Relaxed structures: CdSe

In CdSe, one Se atom in 18 was replaced by C, Si or Sn. All runs used one cell of 36 atoms, in which the atoms and the lattice relaxed.

C substituting for Se in CdSe (P63mc), 1 in 18, spin-polarized, relaxed in r2SCAN:
{"group": "R3m", "cell": {"a": 12.848, "c": 21.245}, "sites": [["C", "3a", 0, 0, 0.1011], ["Cd", "3a", 0, 0, 0.2045], ["Cd", "3a", 0, 0, 0.558], ["Cd", "3a", 0, 0, 0.8852], ["Cd", "9b", 0.1923, 0.0962, 0.0564], ["Cd", "9b", 0.2207, 0.4413, 0.3886], ["Cd", "9b", 0.2215, 0.1107, 0.389], ["Cd", "18c", 0.0036, 0.3342, 0.8889], ["Se", "3a", 0, 0, 0.4332], ["Se", "3a", 0, 0, 0.7617], ["Se", "9b", 0.2143, 0.1072, 0.2639], ["Se", "9b", 0.2202, 0.1101, 0.9315], ["Se", "9b", 0.2211, 0.4423, 0.2643], ["Se", "18c", 0.0083, 0.3397, 0.7636]]}

C substituting for Se in CdSe (P63mc), 1 in 18, spin-polarized, relaxed in PBEsol (doubtful):
{"group": "R3m", "cell": {"a": 12.744, "c": 20.937}, "sites": [["C", "3a", 0, 0, 0.4313], ["Cd", "3a", 0, 0, 0.2209], ["Cd", "3a", 0, 0, 0.5349], ["Cd", "3a", 0, 0, 0.8902], ["Cd", "9b", 0.1862, 0.0931, 0.394], ["Cd", "9b", 0.2212, 0.4424, 0.7214], ["Cd", "9b", 0.2218, 0.4436, 0.389], ["Cd", "18c", 0.0012, 0.3374, 0.8886], ["Se", "3a", 0, 0, 0.0961], ["Se", "3a", 0, 0, 0.7647], ["Se", "9b", 0.2138, 0.1069, 0.5962], ["Se", "9b", 0.221, 0.1105, 0.2672], ["Se", "9b", 0.2212, 0.4423, 0.5964], ["Se", "18c", 0.0075, 0.3377, 0.0961]]}

Si substituting for Se in CdSe (P63mc), 1 in 18, spin-polarized, relaxed in r2SCAN:
{"group": "R3m", "cell": {"a": 13.015, "c": 21.251}, "sites": [["Cd", "3a", 0, 0, 0.2203], ["Cd", "3a", 0, 0, 0.5554], ["Cd", "3a", 0, 0, 0.8885], ["Cd", "9b", 0.2174, 0.1087, 0.056], ["Cd", "9b", 0.2219, 0.1109, 0.7214], ["Cd", "9b", 0.222, 0.444, 0.0563], ["Cd", "18c", 0.0007, 0.3334, 0.8886], ["Se", "3a", 0, 0, 0.4302], ["Se", "3a", 0, 0, 0.7632], ["Se", "9b", 0.2219, 0.1109, 0.2642], ["Se", "9b", 0.2221, 0.4441, 0.263], ["Se", "9b", 0.2221, 0.4442, 0.5968], ["Se", "18c", 0.0002, 0.3328, 0.7633], ["Si", "3a", 0, 0, 0.0971]]}

Si substituting for Se in CdSe (P63mc), 1 in 18, spin-polarized, relaxed in PBEsol:
{"group": "R3m", "cell": {"a": 12.895, "c": 21.075}, "sites": [["Cd", "3a", 0, 0, 0.2197], ["Cd", "3a", 0, 0, 0.5554], ["Cd", "3a", 0, 0, 0.8885], ["Cd", "9b", 0.2166, 0.1083, 0.056], ["Cd", "9b", 0.2219, 0.111, 0.7213], ["Cd", "9b", 0.222, 0.4439, 0.0564], ["Cd", "18c", 0.001, 0.3334, 0.8885], ["Se", "3a", 0, 0, 0.4303], ["Se", "3a", 0, 0, 0.7633], ["Se", "9b", 0.2216, 0.1108, 0.2643], ["Se", "9b", 0.222, 0.444, 0.263], ["Se", "9b", 0.2221, 0.4442, 0.5968], ["Se", "18c", 0.0004, 0.3343, 0.43], ["Si", "3a", 0, 0, 0.0972]]}

Sn substituting for Se in CdSe (P63mc), 1 in 18, spin-polarized, relaxed in r2SCAN:
{"group": "R3m", "cell": {"a": 13.106, "c": 21.261}, "sites": [["Cd", "3a", 0, 0, 0.2228], ["Cd", "3a", 0, 0, 0.5663], ["Cd", "3a", 0, 0, 0.8872], ["Cd", "9b", 0.2175, 0.4351, 0.0553], ["Cd", "9b", 0.2206, 0.1103, 0.0545], ["Cd", "9b", 0.2215, 0.443, 0.3898], ["Cd", "18c", 0.0005, 0.3344, 0.5549], ["Se", "3a", 0, 0, 0.0968], ["Se", "3a", 0, 0, 0.7618], ["Se", "9b", 0.2204, 0.4408, 0.2642], ["Se", "9b", 0.2215, 0.1108, 0.929], ["Se", "9b", 0.2217, 0.4434, 0.9292], ["Se", "18c", 0, 0.337, 0.4299], ["Sn", "3a", 0, 0, 0.4299]]}

Sn substituting for Se in CdSe (P63mc), 1 in 18, spin-polarized, relaxed in PBEsol:
{"group": "R3m", "cell": {"a": 12.982, "c": 21.145}, "sites": [["Cd", "3a", 0, 0, 0.2224], ["Cd", "3a", 0, 0, 0.5663], ["Cd", "3a", 0, 0, 0.8875], ["Cd", "9b", 0.2166, 0.4332, 0.0539], ["Cd", "9b", 0.2206, 0.1103, 0.0544], ["Cd", "9b", 0.2218, 0.4436, 0.3896], ["Cd", "18c", 0.0009, 0.334, 0.555], ["Se", "3a", 0, 0, 0.097], ["Se", "3a", 0, 0, 0.7623], ["Se", "9b", 0.2205, 0.4409, 0.2644], ["Se", "9b", 0.2215, 0.1107, 0.9294], ["Se", "9b", 0.2217, 0.4434, 0.929], ["Se", "18c", 0.0002, 0.3365, 0.4301], ["Sn", "3a", 0, 0, 0.4309]]}
